Relaxed structures: NbB2

In NbB2, one Nb atom in 18 was replaced by Pb or Bi. All runs used one cell of 54 atoms, in which the atoms and the lattice relaxed.

Pb substituting for Nb in NbB2 (P-3m1), 1 in 18, relaxed in r2SCAN:
{"group": "R-3m", "cell": {"a": 9.296, "c": 20.474}, "sites": [["B", "18h", 0.1071, 0.5536, 0.5787], ["B", "18h", 0.1073, 0.5537, 0.7541], ["B", "18h", 0.1107, 0.2213, 0.5835], ["B", "18h", 0.1108, 0.2217, 0.4175], ["B", "18h", 0.1109, 0.5555, 0.9166], ["B", "18h", 0.1111, 0.2222, 0.75], ["Nb", "3b", 0, 0, 0.5], ["Nb", "6c", 0, 0, 0.1699], ["Nb", "6c", 0, 0, 0.3339], ["Nb", "18f", 0, 0.3396, 0], ["Nb", "18g", 0, 0.3304, 0.5], ["Pb", "3a", 0, 0, 0]]}

Pb substituting for Nb in NbB2 (P-3m1), 1 in 18, relaxed in PBEsol:
{"group": "R-3m", "cell": {"a": 9.285, "c": 20.203}, "sites": [["B", "18h", 0.107, 0.5535, 0.5788], ["B", "18h", 0.1071, 0.5536, 0.7541], ["B", "18h", 0.1106, 0.2212, 0.5836], ["B", "18h", 0.1109, 0.2218, 0.4174], ["B", "18h", 0.1109, 0.5554, 0.9166], ["B", "18h", 0.111, 0.222, 0.7499], ["Nb", "3b", 0, 0, 0.5], ["Nb", "6c", 0, 0, 0.1696], ["Nb", "6c", 0, 0, 0.3338], ["Nb", "18f", 0, 0.3388, 0], ["Nb", "18g", 0, 0.3307, 0.5], ["Pb", "3a", 0, 0, 0]]}

Pb substituting for Nb in NbB2 (P-3m1), 1 in 18, relaxed in r2SCAN+SOC:
{"group": "R-3m", "cell": {"a": 9.294, "c": 20.48}, "sites": [["B", "18h", 0.1072, 0.5536, 0.5787], ["B", "18h", 0.1074, 0.5537, 0.7542], ["B", "18h", 0.1107, 0.2214, 0.5835], ["B", "18h", 0.1109, 0.2217, 0.4174], ["B", "18h", 0.1109, 0.5555, 0.9166], ["B", "18h", 0.1111, 0.5555, 0.4166], ["Nb", "3b", 0, 0, 0.5], ["Nb", "6c", 0, 0, 0.17], ["Nb", "6c", 0, 0, 0.3339], ["Nb", "18f", 0, 0.3395, 0], ["Nb", "18g", 0, 0.3304, 0.5], ["Pb", "3a", 0, 0, 0]]}

Pb substituting for Nb in NbB2 (P-3m1), 1 in 18, relaxed in HSE06:
{"group": "R-3m", "cell": {"a": 9.284, "c": 20.248}, "sites": [["B", "18h", 0.1068, 0.5534, 0.5788], ["B", "18h", 0.1071, 0.5535, 0.754], ["B", "18h", 0.1106, 0.2211, 0.5835], ["B", "18h", 0.1108, 0.2217, 0.4176], ["B", "18h", 0.111, 0.222, 0.7499], ["B", "18h", 0.111, 0.5555, 0.9166], ["Nb", "3b", 0, 0, 0.5], ["Nb", "6c", 0, 0, 0.1699], ["Nb", "6c", 0, 0, 0.3341], ["Nb", "18f", 0, 0.3397, 0], ["Nb", "18g", 0, 0.3306, 0.5], ["Pb", "3a", 0, 0, 0]]}

Bi substituting for Nb in NbB2 (P-3m1), 1 in 18, relaxed in r2SCAN:
{"group": "R-3m", "cell": {"a": 9.313, "c": 20.402}, "sites": [["B", "18h", 0.1069, 0.5535, 0.7537], ["B", "18h", 0.1069, 0.5535, 0.5792], ["B", "18h", 0.1104, 0.2208, 0.5834], ["B", "18h", 0.1108, 0.5554, 0.9166], ["B", "18h", 0.1108, 0.2216, 0.4175], ["B", "18h", 0.1109, 0.2218, 0.7499], ["Bi", "3a", 0, 0, 0], ["Nb", "3b", 0, 0, 0.5], ["Nb", "6c", 0, 0, 0.1702], ["Nb", "6c", 0, 0, 0.3339], ["Nb", "18f", 0, 0.3396, 0], ["Nb", "18g", 0, 0.3308, 0.5]]}

Bi substituting for Nb in NbB2 (P-3m1), 1 in 18, relaxed in PBEsol:
{"group": "R-3m", "cell": {"a": 9.301, "c": 20.147}, "sites": [["B", "18h", 0.1067, 0.5533, 0.7538], ["B", "18h", 0.1067, 0.5534, 0.5792], ["B", "18h", 0.1103, 0.2207, 0.5835], ["B", "18h", 0.1108, 0.2215, 0.7499], ["B", "18h", 0.1108, 0.5554, 0.9167], ["B", "18h", 0.1109, 0.2217, 0.4174], ["Bi", "3a", 0, 0, 0], ["Nb", "3b", 0, 0, 0.5], ["Nb", "6c", 0, 0, 0.1698], ["Nb", "6c", 0, 0, 0.3338], ["Nb", "18f", 0, 0.3387, 0], ["Nb", "18g", 0, 0.331, 0.5]]}

Bi substituting for Nb in NbB2 (P-3m1), 1 in 18, relaxed in r2SCAN+SOC:
{"group": "R-3m", "cell": {"a": 9.311, "c": 20.414}, "sites": [["B", "18h", 0.107, 0.5535, 0.7538], ["B", "18h", 0.107, 0.5535, 0.5791], ["B", "18h", 0.1104, 0.2209, 0.5834], ["B", "18h", 0.1108, 0.5554, 0.9166], ["B", "18h", 0.1108, 0.2216, 0.4174], ["B", "18h", 0.1109, 0.2218, 0.7499], ["Bi", "3a", 0, 0, 0], ["Nb", "3b", 0, 0, 0.5], ["Nb", "6c", 0, 0, 0.1703], ["Nb", "6c", 0, 0, 0.3339], ["Nb", "18f", 0, 0.3395, 0], ["Nb", "18g", 0, 0.3308, 0.5]]}

Bi substituting for Nb in NbB2 (P-3m1), 1 in 18, relaxed in HSE06:
{"group": "R-3m", "cell": {"a": 9.298, "c": 20.19}, "sites": [["B", "18h", 0.1067, 0.5534, 0.5793], ["B", "18h", 0.1068, 0.5534, 0.7536], ["B", "18h", 0.1104, 0.2207, 0.5835], ["B", "18h", 0.1108, 0.2216, 0.4175], ["B", "18h", 0.1108, 0.5554, 0.9166], ["B", "18h", 0.1108, 0.2217, 0.7498], ["Bi", "3a", 0, 0, 0], ["Nb", "3b", 0, 0, 0.5], ["Nb", "6c", 0, 0, 0.1702], ["Nb", "6c", 0, 0, 0.334], ["Nb", "18f", 0, 0.3394, 0], ["Nb", "18g", 0, 0.3308, 0.5]]}
